Relaxed structures: Ge2PN3

In Ge2PN3, every Ge atom was replaced by Si, Sn or Pb. Each began in the structure of Ge2PN3, and the atoms and the lattice relaxed within its symmetry.

Si2PN3 (P21), relaxed in PBEsol (VASP):
{"group": "P2_1", "cell": {"a": 4.38, "b": 5.65, "c": 5.171, "beta": 90.43}, "sites": [["N", "2a", 0.1288, 0.0558, 0.3601], ["N", "2a", 0.3633, 0.5386, 0.3604], ["N", "2a", 0.4191, 0.8928, 0.7777], ["P", "2a", 0.1014, 0.4011, 0.8573], ["Si", "2a", 0.0357, 0.0149, 0.7184], ["Si", "2a", 0.4822, 0.5969, 0.6803]]}

Sn2PN3 (P21), relaxed in LDA (GPAW):
{"group": "P2_1", "cell": {"a": 5.32, "b": 5.367, "c": 5.541, "beta": 91.96}, "sites": [["N", "2a", 0.0949, 0.5924, 0.8475], ["N", "2a", 0.4186, 0.0762, 0.8399], ["N", "2a", 0.433, 0.4237, 0.2985], ["P", "2a", 0.0873, 0.9134, 0.3473], ["Sn", "2a", 0.0098, 0.4804, 0.216], ["Sn", "2a", 0.4786, 0.5139, 0.7602]]}

Si2PN3 (P21), held on the lattice of Ge2PN3, relaxed in r2SCAN (VASP):
{"group": "P2_1", "cell": {"a": 4.577, "b": 5.904, "c": 5.426, "beta": 90.47}, "sites": [["N", "2a", 0.1491, 0.0468, 0.3653], ["N", "2a", 0.3496, 0.5272, 0.3663], ["N", "2a", 0.4231, 0.8865, 0.7619], ["P", "2a", 0.0852, 0.4136, 0.8443], ["Si", "2a", 0.0466, 0.0255, 0.7144], ["Si", "2a", 0.4729, 0.6003, 0.6666]]}

Si2PN3 (P21), held on the lattice of Ge2PN3, relaxed in PBEsol (VASP):
{"group": "P2_1", "cell": {"a": 4.606, "b": 5.768, "c": 5.401, "beta": 90.61}, "sites": [["N", "2a", 0.1412, 0.0511, 0.3641], ["N", "2a", 0.3568, 0.5319, 0.3647], ["N", "2a", 0.4247, 0.8906, 0.7659], ["P", "2a", 0.0896, 0.4097, 0.8484], ["Si", "2a", 0.0416, 0.0194, 0.7128], ["Si", "2a", 0.478, 0.5973, 0.6706]]}
